Relaxed structures: BiBr3

In a sheet of BiBr3, a fraction x of the Bi atoms was replaced by In. Every composition used one cell of 8 atoms with 2 of these sites, and the atoms and the in-plane lattice relaxed.

A sheet of InBiBr6, relaxed in PBEsol (GPAW):
8
Lattice="7.0079 -0.0004 0 -3.5036 6.0692 0 0 0 16.2233" pbc="T T F"
Br -0.414 0.958 6.518
Br 2.789 2.913 6.518
Br -0.623 5.232 6.518
In 1.752 1.011 8.112
Bi 1.752 5.057 8.112
Br 3.918 0.958 9.705
Br 0.716 2.914 9.705
Br -2.881 5.232 9.705
